Monoclinic BiRhBr6 from first principles

The starting structure is a calculated one from the Open Quantum Materials Database.

Our DFT code relaxed the cell in r2SCAN+D3(BJ), with our DFT code's soft PAW datasets, plane waves to 500 eV, Gaussian smearing of 0.02 eV. A copy was also relaxed with the hybrid HSE06+D3(BJ) (our DFT code) and rVV10 (our DFT code).

Computing times, on virtual CPUs of a shared AMD EPYC server
Method | k-points | One run
r2SCAN+D3(BJ) (our DFT code) | 5×5×4 | 1.7 min on 1 CPU
r2SCAN+D3(BJ) (VASP) | 5×5×4 | not given
rVV10 (our DFT code) | 5×5×4 | 66 s on 1 CPU
r2SCAN (VASP) | 5×5×4 | not given
rMGGAC (VASP) | 5×5×4 | not given
RS-DDH+SOC (our DFT code) | 3×3×3 | 5.3 min on 4 CPUs
HSE06+D3(BJ) (our DFT code) | 3×3×3 | 1.7 min on 1 CPU
PBEsol+DMFT (w2dynamics) | 6×6×6 | not given
One run is the wall time to compute the 8-atom cell from scratch, at fixed geometry with those k-points, plus any analysis of its bands, orbitals and charges, which differs between methods. One run of RS-DDH+SOC (our DFT code) leaves out the run for its permittivity. Semilocal runs correct the energies, forces and stresses of HSE06+D3(BJ) (our DFT code) for a coarse k-mesh, and a single run's time leaves them out. DMFT's k-points and times are for primitive cells, which can have fewer atoms, and one run covers its bands and all the iterations of its loop.

Spin-orbit coupling is left out of the properties listed below, though the crystal holds Bi. The formation energy's elemental references include the Br2 molecule. HSE06+D3(BJ) (our DFT code): In tests on layered crystals, this functional made a layer's own lattice about 1% too small, and put the layers about 3% too close. The HSE06+D3(BJ) k-mesh is coarse, which can put its gap about 0.05 eV off.

The crystal is monoclinic (C2). Its primitive cell in POSCAR format:
BiRhBr6
1.0
3.4063 -5.9083 0.0276
3.4063 5.9083 0.0276
-2.2851 0 6.1666
Br Rh Bi
6 1 1
Direct
0.5499 0.8907 0.764
0.1093 0.4501 0.236
0.4171 0.0412 0.2473
0.9588 0.5829 0.7527
0.7037 0.7402 0.2436
0.2598 0.2963 0.7564
0.333 0.667 0
0.0005 0.9995 0

Bi has 6 Br at 2.85 to 2.88 Å; Rh has 6 Br at 2.50 to 2.51 Å.

Property | r2SCAN+D3(BJ) | HSE06+D3(BJ) | rVV10
Band gap (eV) | 1.40 | 2.23 | 1.00
Formation energy (eV/atom) | −0.871 | −0.877 | −0.845
Volume per atom (Å³) | 31.12 | 29.70 | 31.29
Harmonic-mean electron mass (m_e) | 1.358 | 1.153 | 1.162
Harmonic-mean hole mass (m_e) | 2.02 | 1.63 | n/a
Highest TO phonon at Γ (cm⁻¹) | 242 | 255 | 228

In r2SCAN+D3(BJ) the gap is indirect; the valence edge is mainly Br p and Rh d; the conduction edge is mainly Rh d and Br p. Dynamical mean-field theory (PBEsol+DMFT in w2dynamics; U = 4.5 eV and J = 0.67 eV on Rh d; a static U of 3 eV on Br p) describes the paramagnet at 600 K. Such results depend on U and J, and a gap is typically 0.6 eV off. The paramagnet is an insulator, whose states are 43% Rh d just below the gap and 48% just above. It has a gap of about 1.4 eV and no large unscreened d moment.

At 0 K, r2SCAN+D3(BJ) finds a vibration that is very soft or unstable.